Relaxed structures: NbW

Films of NbW with (100) faces were cut to different thicknesses. Each has the bulk's composition, and bare surfaces. The in-plane lattice was held at the bulk's, and all atoms relaxed.

The (100) surface of NbW (Cmmm), 6.5 Å film, relaxed in PBE (Quantum ESPRESSO):
8
Lattice="4.5879 0 0 0 4.5741 0 0 0 17.845" pbc="T T F"
Nb 2.294 0 6.529
W 0 2.287 6.756
W 0 0 8.049
Nb 2.294 2.287 8.073
Nb 2.294 0 9.772
W 0 2.287 9.796
W 0 0 11.089
Nb 2.294 2.287 11.316

The (100) surface of NbW (Cmmm), 8.1 Å film, relaxed in PBE (Quantum ESPRESSO):
10
Lattice="4.5879 0 0 0 4.5741 0 0 0 19.4601" pbc="T T F"
Nb 2.294 0 6.549
W 0 2.287 6.772
W 0 0 8.089
Nb 2.294 2.287 8.071
Nb 2.294 0 9.73
W 0 2.287 9.73
W 0 0 11.371
Nb 2.294 2.287 11.389
W 0 2.287 12.688
Nb 2.294 0 12.911

The (100) surface of NbW (Cmmm), 9.7 Å film, relaxed in PBE (Quantum ESPRESSO):
12
Lattice="4.5879 0 0 0 4.5741 0 0 0 21.0751" pbc="T T F"
Nb 2.294 0 6.519
W 0 2.287 6.748
W 0 0 8.085
Nb 2.294 2.287 8.094
Nb 2.294 0 9.688
W 0 2.287 9.736
W 0 0 11.339
Nb 2.294 2.287 11.387
Nb 2.294 0 12.981
W 0 2.287 12.991
W 0 0 14.327
Nb 2.294 2.287 14.556

The (100) surface of NbW (Cmmm), 11.3 Å film, relaxed in PBE (Quantum ESPRESSO):
14
Lattice="4.5879 0 0 0 4.5741 0 0 0 22.6901" pbc="T T F"
Nb 2.294 0 6.53
W 0 2.287 6.755
W 0 0 8.082
Nb 2.294 2.287 8.076
Nb 2.294 0 9.728
W 0 2.287 9.757
W 0 0 11.345
Nb 2.294 2.287 11.345
W 0 2.287 12.933
Nb 2.294 0 12.962
W 0 0 14.609
Nb 2.294 2.287 14.614
W 0 2.287 15.936
Nb 2.294 0 16.16
